Computed properties of SrMoNiP2 (I-4m2)

The starting structure is a calculated one from the Alexandria database (agm005021593).

Our DFT code relaxed the cell in PBEsol, with our DFT code's soft PAW datasets, plane waves to 420 eV, Gaussian smearing of 0.1 eV. That geometry also served for the hybrid HSE06 (our DFT code). A copy was also relaxed with the machine-learned potential PET-OMat-S and r2SCAN (our DFT code).

Computing times, on virtual CPUs of a shared AMD EPYC server
Method | k-points | One run
PBEsol (our DFT code) | 9×9×9 | 29 s on 1 CPU
r2SCAN (our DFT code) | 9×9×9 | 27 s on 1 CPU
TM (VASP) | 9×9×9 | not given
HISS (our DFT code) | 9×9×9 | 68 s on 6 CPUs
HSE06 (our DFT code) | 9×9×9 | 58 s on 6 CPUs
PET-OMat-S | n/a | under 1 s on 1 CPU
PBEsol+DMFT (w2dynamics) | 10×10×10 | not given
One run is the wall time to compute the 5-atom cell from scratch, at fixed geometry with those k-points, plus any analysis of its bands, orbitals and charges, which differs between methods. DMFT's k-points and times are for primitive cells, which can have fewer atoms, and one run covers its bands and all the iterations of its loop.

The properties listed below are for a state with no moment on Ni. The formation energy's elemental references include orthorhombic P. HSE06 tends to make a metal's bands too wide and its moments too large, so a GGA is often nearer to measurement. The density of states is a broadened average over interpolated bands, and can be 20% or more from the value at the Fermi level itself. A review of the runs doubts the density of states from HISS (our DFT code) and HSE06 (our DFT code), as a missing or small moment may come from starting with too little spin, or none.

{"space_group": "I-4m2 (No. 119)", "abc_angstrom": [3.895, 3.895, 11.82], "angles": [90, 90, 90], "sites": [["P", "4e", 0, 0, 0.3571], ["Ni", "2c", 0, 0.5, 0.25], ["Sr", "2a", 0, 0, 0], ["Mo", "2d", 0.5, 0, 0.25]]}

Property | PBEsol | HSE06 | PET-OMat-S | r2SCAN
Formation energy (eV/atom) | −0.814 | n/a | −0.776 | −0.865
Volume per atom (Å³) | 17.94 | n/a | 18.52 | 18.59
Bulk modulus (GPa) | 87 | n/a | 81 | 87
Density of states at E_F (states/eV per atom) | 0.45 | 0.30 | n/a | 0.41
Shear modulus (GPa) | 45 | n/a | 37 | 42
Debye temperature from elasticity (K) | 360 | n/a | 326 | 350
Highest phonon at Γ (cm⁻¹) | 420 | n/a | 396 | 418

It has no band gap in PBEsol. It has none in HISS or HSE06 either. Dynamical mean-field theory (PBEsol+DMFT in w2dynamics; U = 3.2 eV and J = 0.53 eV on Mo d; U = 8.5 eV and J = 0.93 eV on Ni d; a static U of 2 eV on P p) describes the paramagnet at 600 K. Such results depend on U and J, and some true Mott insulators stay metals. The paramagnet is a Fermi liquid. It has a mass enhancement of 1.1 and no large unscreened d moment.

At 0 K, PBEsol finds no imaginary vibration at the zone centre.